Computed properties of Ga4PAsSb2 (P3m1)

Ga4PAsSb2 was modelled from In4PAsSb2 (P3m1; itself made from InAs by substitution) by replacing In by Ga.

PBEsol: plane-wave DFT (VASP), gave the structure
PET-MAD-S 1.6: machine-learned potential, relaxed for itself
PBE: plane-wave DFT (GPAW), relaxed for itself

Computing times, on virtual CPUs of a shared server
Method | k-points | One run
PBEsol (VASP) | 6×6×2 | not given
PBE (GPAW) | 6×6×2 | 51 s on 2 CPUs
rSCAN (GPAW) | 6×6×2 | 2.2 min on 2 CPUs
HSE06 (PySCF) | 4×4×1 | not given
PET-MAD-S 1.6 | n/a | under 1 s on 1 CPU
One run is the wall time to compute the 8-atom cell from scratch, at fixed geometry with those k-points, plus any analysis of its bands, orbitals and charges, which differs between methods.

The formation energy's elemental references include orthorhombic P.

data_Ga4PAsSb2
_symmetry_space_group_name_H-M 'P3m1'
_symmetry_Int_Tables_number 156
_cell_length_a 4.118
_cell_length_b 4.118
_cell_length_c 13.561
_cell_angle_alpha 90
_cell_angle_beta 90
_cell_angle_gamma 120
loop_
_atom_site_label
_atom_site_fract_x
_atom_site_fract_y
_atom_site_fract_z
P1 0.6667 0.3333 0.9453
As1 0.3333 0.6667 0.1776
Ga1 0.6667 0.3333 0.2331
Ga2 0.3333 0.6667 0.995
Ga3 0.6667 0.3333 0.7714
Ga4 0.3333 0.6667 0.5029
Sb1 0.6667 0.3333 0.4292
Sb2 0.3333 0.6667 0.6964

Formation energy (eV/atom): PBEsol gives −0.168, PET-MAD-S 1.6 gives −0.289, PBE gives −0.210
Volume per atom (Å³): PBEsol gives 24.89, PET-MAD-S 1.6 gives 25.14, PBE gives 26.21
Bulk modulus (GPa): PBEsol gives 61, PET-MAD-S 1.6 gives 58
Highest TO phonon at Γ (cm⁻¹): PBEsol gives 346, PET-MAD-S 1.6 gives 352

It has no band gap in PBEsol.

At 0 K, PBEsol finds no imaginary vibration at the zone centre.